Relaxed structures from a DFT study of Ge on P's site in AlP (F-43m)

They can include metastable forms and reference structures, such as a clean host or a free molecule. Learned potentials proposed many of the starting structures, and made any amorphous part.

A periodic cell (Al27GeP26, net moment 1 μB), relaxed in HSE06:
54
Lattice="-8.2175 0 8.2175 0 8.2175 8.2175 -8.2175 8.2175 0" pbc="T T T"
Al -2.734 5.473 2.74
Al -5.424 8.158 2.797
P -4.107 4.104 4.107
P -6.846 6.819 4.128
P -9.557 9.593 4.083
Al -2.738 2.743 5.477
Al -10.954 5.481 5.478
Al -5.474 5.473 5.481
Al -8.199 8.217 5.473
Al -2.736 8.211 5.478
Al -8.218 13.69 5.475
P -6.875 4.14 6.829
P -4.107 6.843 6.848
P -9.596 6.875 6.837
P -6.842 9.592 6.847
P -9.585 12.319 6.846
P -12.35 9.592 6.873
Al -5.475 2.862 8.208
Al -8.224 5.511 8.209
Al -10.961 8.217 8.234
Al -5.471 8.217 8.213
Al -0.048 8.158 8.158
Al -8.213 10.953 8.22
Al -10.957 13.69 8.214
Al -5.475 13.69 8.217
P -9.599 4.138 9.56
P -12.307 6.822 9.589
P -6.844 6.861 9.587
Ge -15.064 9.488 9.587
P -9.586 9.592 9.59
P -4.105 9.591 9.583
P -6.846 12.326 9.586
P -12.309 12.355 9.613
P -9.603 15.039 9.583
Al -2.728 8.218 10.94
Al -8.215 2.862 10.963
Al -5.465 5.511 10.966
Al -8.219 8.216 10.959
Al -10.955 10.948 10.968
Al -5.477 10.953 10.953
Al -8.216 13.69 10.956
P -9.585 6.843 12.325
P -12.305 9.579 12.345
P -6.848 9.591 12.325
P -9.588 12.329 12.328
P -15.033 12.357 12.345
P -12.311 15.094 12.335
Al -5.491 8.217 13.7
Al -13.68 10.948 13.697
Al -8.226 10.947 13.694
P -9.603 9.579 15.045
P -15.062 15.036 15.042
P -12.319 12.329 15.063
Al -10.952 10.947 16.424

A periodic cell (Al27GeP26, charge -1), relaxed in HSE06:
54
Lattice="-8.2175 0 8.2175 0 8.2175 8.2175 -8.2175 8.2175 0" pbc="T T T"
Al -5.474 2.743 2.742
Al -8.218 5.488 2.743
Al -10.946 8.214 2.741
Al -5.474 8.213 2.739
Al -0.011 2.747 2.753
P -4.104 4.119 4.109
P -6.839 6.843 4.117
P -9.602 9.595 4.125
Al -8.214 2.736 5.494
Al -5.486 5.483 5.476
Al -13.691 8.214 5.487
Al -8.217 8.213 5.469
Al -10.955 10.954 5.478
P -6.835 4.123 6.836
P -4.102 6.852 6.842
P -12.307 9.594 6.83
P -6.848 9.59 6.844
P -9.587 12.337 6.843
P -9.581 6.845 6.85
Al -10.938 2.737 8.218
Al -5.46 2.747 8.203
Al -13.689 5.489 8.213
Al -8.213 5.462 8.219
Al -10.963 8.213 8.214
Al -5.473 8.216 8.214
Al -8.218 10.963 8.213
Al -10.954 13.7 8.226
Al -8.217 16.428 8.215
P -9.596 4.124 9.598
P -12.313 6.841 9.593
P -6.845 6.848 9.587
Ge -15.064 9.605 9.584
P -9.587 9.59 9.583
P -4.104 9.59 9.588
P -12.31 12.341 9.577
P -6.845 12.334 9.585
P -9.596 15.058 9.58
Al -10.955 5.484 10.946
Al -8.218 8.215 10.958
Al -10.967 10.955 10.957
Al -13.694 13.68 10.956
P -9.589 6.852 12.329
P -12.318 9.58 12.331
P -6.845 9.589 12.328
P -15.072 12.341 12.338
P -9.582 12.321 12.326
P -12.326 15.064 12.324
Al -10.954 8.235 13.694
Al -13.692 10.955 13.681
Al -16.422 13.701 13.695
Al -10.954 13.69 13.696
P -9.591 9.578 15.058
P -12.325 12.321 15.067
P -15.069 15.058 15.053

A periodic cell (Al27GeP26, charge +3), relaxed in HSE06:
54
Lattice="-8.2175 0 8.2175 0 8.2175 8.2175 -8.2175 8.2175 0" pbc="T T T"
Al -2.741 5.473 2.769
Al -0.284 3.059 3.017
Al -5.224 8.079 3.004
P -4.112 4.087 4.106
P -6.855 6.834 4.132
P -9.571 9.53 4.102
Al -2.737 2.756 5.481
Al -10.952 5.488 5.476
Al -5.447 5.471 5.48
Al -0.025 5.477 5.486
Al -8.18 8.214 5.53
Al -2.741 8.193 5.473
Al -5.471 10.95 5.538
P -6.901 4.13 6.822
P -9.594 6.862 6.844
P -4.112 6.852 6.861
P -12.338 9.525 6.862
P -6.838 9.593 6.865
P -9.576 12.307 6.854
Al -5.204 3.056 7.933
Al -0.262 8.112 7.934
Al -8.211 5.53 8.22
Al -2.721 5.481 8.186
Al -5.48 8.22 8.226
Al -8.201 10.944 8.232
Al -2.799 10.962 8.207
Al -5.495 13.675 8.242
Al -10.906 8.218 8.256
P -9.61 4.131 9.53
P -12.312 6.84 9.575
P -6.848 6.86 9.583
Ge -15.043 9.022 9.573
P -9.567 9.594 9.596
P -4.116 9.597 9.575
P -12.303 12.346 9.641
P -6.846 12.321 9.59
P -9.575 15.081 9.604
Al -5.485 5.532 10.949
Al -2.784 8.224 10.928
Al -5.484 10.943 10.944
Al -8.188 13.679 10.941
Al -8.206 8.219 10.95
Al -10.898 10.948 10.961
P -9.574 6.852 12.318
P -6.856 9.6 12.31
P -15.009 12.344 12.348
P -9.581 12.368 12.309
P -12.318 15.075 12.328
P -12.262 9.652 12.391
Al -5.507 8.22 13.64
Al -8.223 10.962 13.632
P -9.667 9.666 14.982
P -12.336 12.372 15.067
P -15.043 15.069 15.06

A periodic cell (Al27GeP26, charge +1), relaxed in HSE06:
54
Lattice="-8.2175 0 8.2175 0 8.2175 8.2175 -8.2175 8.2175 0" pbc="T T T"
Al -2.733 5.464 2.75
Al -5.384 8.118 2.844
P -9.508 9.578 4.035
P -4.11 4.086 4.104
P -6.85 6.8 4.135
Al -2.739 2.754 5.477
Al -10.952 5.491 5.479
Al -5.464 5.466 5.482
Al -0.012 5.465 5.472
Al -8.177 8.218 5.479
Al -2.735 8.196 5.478
P -6.907 4.155 6.821
P -4.108 6.834 6.847
P -9.608 6.903 6.829
P -6.833 9.593 6.847
P -9.583 12.3 6.849
P -12.402 9.581 6.922
Al -0.091 8.117 8.113
Al -5.49 2.968 8.221
Al -2.74 5.467 8.201
Al -8.232 5.553 8.198
Al -5.468 8.217 8.211
Al -8.207 10.94 8.224
Al -5.479 13.675 8.222
Al -10.959 8.222 8.256
P -9.602 4.149 9.526
P -12.302 6.804 9.585
P -6.845 6.873 9.586
Ge -15.055 9.372 9.577
P -9.586 9.595 9.599
P -4.104 9.594 9.574
P -6.846 12.316 9.587
P -12.303 12.37 9.644
P -9.609 15.021 9.589
Al -2.733 8.221 10.919
Al -5.482 10.941 10.947
Al -8.21 2.967 10.961
Al -5.456 5.554 10.973
Al -8.22 8.218 10.963
Al -10.947 10.944 10.98
Al -8.211 13.676 10.952
P -9.583 6.834 12.321
P -6.857 9.596 12.326
P -9.593 12.338 12.329
P -12.3 15.119 12.347
P -12.296 9.575 12.355
P -14.998 12.37 12.351
Al -5.512 8.22 13.695
Al -13.666 10.943 13.709
Al -8.24 10.946 13.683
P -9.611 9.578 15.036
P -15.057 15.015 15.035
P -12.315 12.339 15.06
Al -10.962 10.943 16.41

A periodic cell (Al27GeP26, charge +2, net moment 1 μB), relaxed in DD-RSH-CAM:
54
Lattice="-8.2175 0 8.2175 0 8.2175 8.2175 -8.2175 8.2175 0" pbc="T T T"
Al -5.488 5.469 0.02
Al -8.194 5.471 2.728
Al -2.738 5.47 2.752
Al -0.156 2.991 2.88
Al -5.313 8.12 2.915
P -4.105 4.094 4.109
P -6.848 6.824 4.135
P -9.547 9.537 4.076
Al -2.736 2.762 5.479
Al -10.955 5.487 5.475
Al -5.463 5.469 5.478
Al -0.012 5.472 5.482
Al -8.177 8.207 5.513
Al -2.733 8.195 5.481
Al -5.456 10.94 5.52
P -6.911 4.136 6.814
P -4.103 6.833 6.847
P -9.597 6.869 6.841
P -9.581 12.309 6.85
P -12.359 9.539 6.883
P -6.837 9.59 6.86
Al -0.162 8.145 8.04
Al -5.35 2.986 8.059
Al -8.215 5.533 8.215
Al -2.729 5.474 8.2
Al -5.469 8.21 8.212
Al -8.205 10.945 8.226
Al -2.783 10.947 8.198
Al -10.925 8.211 8.257
P -9.612 4.133 9.52
P -12.304 6.829 9.584
P -6.846 6.87 9.586
Ge -15.03 9.327 9.6
P -9.572 9.592 9.595
P -4.119 9.591 9.578
P -12.306 12.34 9.641
P -6.846 12.32 9.588
P -9.592 15.058 9.596
Al -2.768 8.214 10.922
Al -5.48 10.949 10.949
Al -5.478 5.527 10.952
Al -8.22 8.211 10.961
Al -10.917 10.94 10.974
P -9.585 6.833 12.327
P -6.853 9.592 12.31
P -15.005 12.341 12.347
P -9.584 12.358 12.313
P -12.32 15.083 12.328
P -12.274 9.612 12.378
Al -8.234 10.949 13.646
Al -5.509 8.214 13.66
P -9.635 9.627 15.012
P -12.332 12.361 15.067
P -15.051 15.052 15.051

A periodic cell (Al27GeP26, charge +1, net moment 2 μB), relaxed in DD-RSH-CAM:
54
Lattice="-8.2175 0 8.2175 0 8.2175 8.2175 -8.2175 8.2175 0" pbc="T T T"
Al -5.482 5.486 0.015
Al -8.198 5.485 2.732
Al -0.122 2.852 2.84
Al -2.736 5.474 2.751
Al -5.347 8.167 2.876
P -4.107 4.104 4.106
P -6.84 6.836 4.13
P -9.597 9.545 4.123
Al -2.736 2.757 5.479
Al -10.955 5.481 5.476
Al -5.463 5.474 5.479
Al -0.009 5.475 5.48
Al -8.193 8.205 5.503
Al -2.734 8.193 5.479
Al -5.465 10.951 5.505
P -6.876 4.126 6.821
P -9.588 6.85 6.846
P -12.31 9.546 6.833
P -4.108 6.843 6.854
P -6.841 9.591 6.856
P -9.579 12.32 6.852
Al -5.382 2.852 8.086
Al -0.127 8.194 8.079
Al -8.214 5.495 8.217
Al -2.733 5.475 8.204
Al -10.932 8.206 8.239
Al -5.476 8.213 8.218
Al -8.207 10.953 8.225
Al -2.769 10.959 8.207
P -9.606 4.123 9.556
P -12.307 6.84 9.593
P -6.847 6.852 9.585
Ge -15.033 9.489 9.614
P -9.576 9.591 9.59
P -4.115 9.592 9.582
P -12.315 12.327 9.609
P -6.844 12.332 9.587
P -9.589 15.069 9.589
Al -2.762 8.211 10.939
Al -5.481 5.491 10.951
Al -8.214 8.213 10.955
Al -10.928 10.951 10.966
Al -5.48 10.956 10.951
P -9.578 6.843 12.323
P -6.849 9.593 12.315
P -15.038 12.329 12.338
P -9.582 12.354 12.314
P -12.326 15.064 12.322
P -12.271 9.615 12.379
Al -5.492 8.21 13.667
Al -8.225 10.96 13.66
P -9.637 9.628 15.011
P -12.334 12.354 15.068
P -15.059 15.067 15.056

A periodic cell (Al27GeP26, net moment 1 μB), relaxed in DD-RSH-CAM:
54
Lattice="-8.2175 0 8.2175 0 8.2175 8.2175 -8.2175 8.2175 0" pbc="T T T"
Al -2.734 5.473 2.74
Al -5.42 8.154 2.801
P -4.107 4.104 4.106
P -6.846 6.818 4.13
P -9.559 9.591 4.085
Al -2.738 2.745 5.477
Al -10.954 5.481 5.478
Al -5.473 5.473 5.481
Al -0.001 5.472 5.475
Al -8.198 8.216 5.474
Al -2.736 8.211 5.478
P -6.876 4.141 6.827
P -4.107 6.843 6.847
P -9.596 6.875 6.837
P -6.842 9.593 6.847
P -9.585 12.319 6.847
P -12.348 9.59 6.871
Al -5.469 2.866 8.203
Al -8.224 5.511 8.209
Al -10.96 8.216 8.235
Al -5.471 8.217 8.213
Al -0.052 8.153 8.153
Al -8.213 10.953 8.22
Al -10.957 13.69 8.213
Al -5.474 13.689 8.217
P -9.601 4.139 9.559
P -12.305 6.82 9.588
P -6.844 6.861 9.587
Ge -15.064 9.49 9.586
P -9.586 9.592 9.59
P -4.105 9.591 9.583
P -6.846 12.327 9.586
P -12.308 12.356 9.614
P -9.605 15.037 9.584
Al -2.729 8.218 10.939
Al -8.22 2.867 10.969
Al -5.465 5.511 10.966
Al -8.219 8.216 10.959
Al -10.955 10.948 10.968
Al -5.478 10.953 10.953
Al -8.216 13.689 10.956
P -9.585 6.844 12.325
P -12.304 9.58 12.347
P -6.849 9.591 12.324
P -9.588 12.329 12.328
P -15.032 12.359 12.346
P -12.311 15.094 12.336
Al -5.491 8.217 13.699
Al -13.679 10.948 13.697
Al -8.226 10.947 13.694
P -9.604 9.58 15.043
P -15.062 15.034 15.041
P -12.319 12.329 15.063
Al -10.952 10.947 16.424

A periodic cell (Al27GeP26, charge -1), relaxed in DD-RSH-CAM:
54
Lattice="-8.2175 0 8.2175 0 8.2175 8.2175 -8.2175 8.2175 0" pbc="T T T"
Al -5.474 2.743 2.742
Al -8.218 5.488 2.743
Al -10.946 8.214 2.741
Al -5.474 8.213 2.739
Al -0.011 2.747 2.753
P -4.104 4.119 4.109
P -6.839 6.843 4.117
P -9.602 9.595 4.125
Al -8.214 2.736 5.494
Al -5.486 5.483 5.476
Al -13.691 8.214 5.487
Al -8.217 8.213 5.469
Al -10.955 10.954 5.478
P -6.835 4.123 6.836
P -4.102 6.852 6.842
P -12.307 9.594 6.83
P -6.848 9.59 6.844
P -9.587 12.337 6.843
P -9.581 6.845 6.85
Al -10.938 2.737 8.218
Al -5.46 2.747 8.203
Al -13.689 5.489 8.213
Al -8.213 5.462 8.219
Al -10.963 8.213 8.214
Al -5.473 8.216 8.214
Al -8.218 10.963 8.213
Al -10.954 13.7 8.226
Al -8.217 16.428 8.215
P -9.596 4.124 9.598
P -12.313 6.841 9.593
P -6.845 6.848 9.587
Ge -15.064 9.605 9.584
P -9.587 9.59 9.583
P -4.104 9.59 9.588
P -12.31 12.341 9.577
P -6.845 12.334 9.585
P -9.596 15.058 9.58
Al -10.955 5.484 10.946
Al -8.218 8.215 10.958
Al -10.967 10.955 10.957
Al -13.694 13.68 10.956
P -9.589 6.852 12.329
P -12.318 9.58 12.331
P -6.845 9.589 12.328
P -15.072 12.341 12.338
P -9.582 12.321 12.326
P -12.326 15.064 12.324
Al -10.954 8.235 13.694
Al -13.692 10.955 13.681
Al -16.422 13.701 13.695
Al -10.954 13.69 13.696
P -9.591 9.578 15.058
P -12.325 12.321 15.067
P -15.069 15.058 15.053

A periodic cell (Al27GeP26, charge +3), relaxed in DD-RSH-CAM:
54
Lattice="-8.2175 0 8.2175 0 8.2175 8.2175 -8.2175 8.2175 0" pbc="T T T"
Al -2.741 5.473 2.769
Al -0.28 3.056 3.012
Al -5.224 8.081 3.004
P -4.112 4.088 4.106
P -6.855 6.835 4.132
P -9.571 9.529 4.101
Al -2.737 2.758 5.481
Al -10.952 5.488 5.476
Al -5.448 5.471 5.48
Al -0.025 5.476 5.485
Al -8.18 8.214 5.53
Al -2.741 8.192 5.474
Al -5.471 10.95 5.538
P -6.903 4.13 6.821
P -9.594 6.862 6.844
P -4.112 6.852 6.861
P -12.338 9.524 6.862
P -6.838 9.592 6.866
P -9.575 12.307 6.855
Al -5.209 3.053 7.936
Al -0.262 8.114 7.935
Al -8.21 5.53 8.22
Al -2.721 5.48 8.186
Al -5.48 8.219 8.226
Al -8.201 10.944 8.232
Al -2.799 10.961 8.207
Al -5.495 13.676 8.242
Al -10.907 8.218 8.256
P -9.611 4.131 9.529
P -12.313 6.841 9.575
P -6.847 6.859 9.583
Ge -15.043 9.039 9.575
P -9.567 9.593 9.596
P -4.117 9.596 9.576
P -12.303 12.344 9.642
P -6.845 12.321 9.59
P -9.575 15.081 9.605
Al -5.485 5.53 10.948
Al -2.784 8.223 10.927
Al -5.484 10.943 10.944
Al -8.188 13.679 10.941
Al -8.206 8.218 10.95
Al -10.898 10.947 10.961
P -9.573 6.852 12.318
P -6.856 9.599 12.309
P -15.008 12.343 12.348
P -9.581 12.368 12.309
P -12.319 15.074 12.327
P -12.26 9.652 12.392
Al -5.507 8.22 13.64
Al -8.223 10.961 13.631
P -9.667 9.666 14.981
P -12.336 12.372 15.067
P -15.043 15.069 15.06

A periodic cell (Al27GeP26, charge +1), relaxed in DD-RSH-CAM:
54
Lattice="-8.2175 0 8.2175 0 8.2175 8.2175 -8.2175 8.2175 0" pbc="T T T"
Al -2.733 5.464 2.751
Al -5.381 8.115 2.848
P -9.51 9.576 4.037
P -4.111 4.086 4.104
P -6.851 6.799 4.136
Al -2.739 2.756 5.477
Al -10.952 5.491 5.479
Al -5.464 5.466 5.482
Al -0.013 5.465 5.472
Al -8.177 8.218 5.48
Al -2.735 8.196 5.478
P -6.908 4.156 6.819
P -4.108 6.835 6.847
P -9.608 6.903 6.829
P -6.832 9.593 6.847
P -9.582 12.3 6.849
P -12.399 9.58 6.92
Al -0.095 8.114 8.109
Al -5.486 2.971 8.216
Al -2.74 5.467 8.201
Al -8.232 5.553 8.198
Al -5.468 8.217 8.211
Al -8.207 10.94 8.225
Al -5.479 13.675 8.222
Al -10.959 8.222 8.256
P -9.603 4.15 9.525
P -12.301 6.803 9.584
P -6.845 6.873 9.586
Ge -15.055 9.374 9.577
P -9.586 9.595 9.599
P -4.104 9.594 9.573
P -6.846 12.316 9.587
P -12.302 12.371 9.645
P -9.611 15.019 9.589
Al -2.734 8.221 10.919
Al -5.482 10.941 10.947
Al -8.214 2.97 10.966
Al -5.456 5.554 10.974
Al -8.22 8.218 10.962
Al -10.947 10.943 10.98
Al -8.211 13.676 10.952
P -9.583 6.834 12.321
P -6.857 9.597 12.326
P -9.593 12.339 12.329
P -12.3 15.119 12.347
P -12.295 9.576 12.356
P -14.997 12.371 12.352
Al -5.512 8.22 13.694
Al -13.666 10.943 13.71
Al -8.24 10.946 13.683
P -9.612 9.578 15.035
P -15.057 15.014 15.033
P -12.315 12.339 15.06
Al -10.962 10.943 16.41

A periodic cell (Al27GeP26, atomic moments summing to 0.5 μB), relaxed in r2SCAN:
54
Lattice="-8.2175 0 8.2175 0 8.2175 8.2175 -8.2175 8.2175 0" pbc="T T T"
Al -2.735 5.471 2.745
Al -5.435 8.162 2.792
P -4.109 4.102 4.112
P -6.846 6.82 4.135
P -9.563 9.59 4.094
Al -2.739 2.749 5.481
Al -5.477 5.47 5.484
Al -8.206 8.209 5.48
Al -2.739 8.215 5.481
Al -5.467 10.949 5.485
Al -8.219 13.687 5.477
P -6.874 4.135 6.836
P -9.604 6.868 6.842
P -6.846 9.585 6.848
P -4.111 6.843 6.851
P -12.35 9.589 6.869
P -9.585 12.318 6.85
Al -5.476 2.851 8.207
Al -8.226 5.508 8.21
Al -10.965 8.215 8.235
Al -5.475 8.216 8.219
Al -0.041 8.162 8.168
Al -8.217 10.946 8.221
Al -2.731 10.943 8.216
Al -10.96 13.687 8.215
Al -5.482 13.689 8.224
P -9.594 4.136 9.566
P -12.304 6.82 9.591
P -6.847 6.855 9.59
Ge -15.067 9.494 9.591
P -9.589 9.584 9.592
P -4.105 9.585 9.589
P -6.847 12.313 9.59
P -12.319 12.353 9.614
P -9.608 15.035 9.587
Al -10.945 16.433 10.945
Al -8.219 2.85 10.971
Al -5.469 5.508 10.971
Al -8.218 8.215 10.962
Al -10.962 10.944 10.964
Al -5.477 10.946 10.961
Al -8.211 13.689 10.956
P -9.585 6.843 12.328
P -12.313 9.578 12.347
P -6.848 9.584 12.334
P -9.59 12.327 12.322
P -15.039 12.351 12.343
P -12.307 15.086 12.336
Al -8.226 10.949 13.695
Al -10.956 13.689 13.699
Al -13.704 16.425 13.7
P -9.599 9.579 15.048
P -15.067 15.036 15.043
P -12.322 12.326 15.076
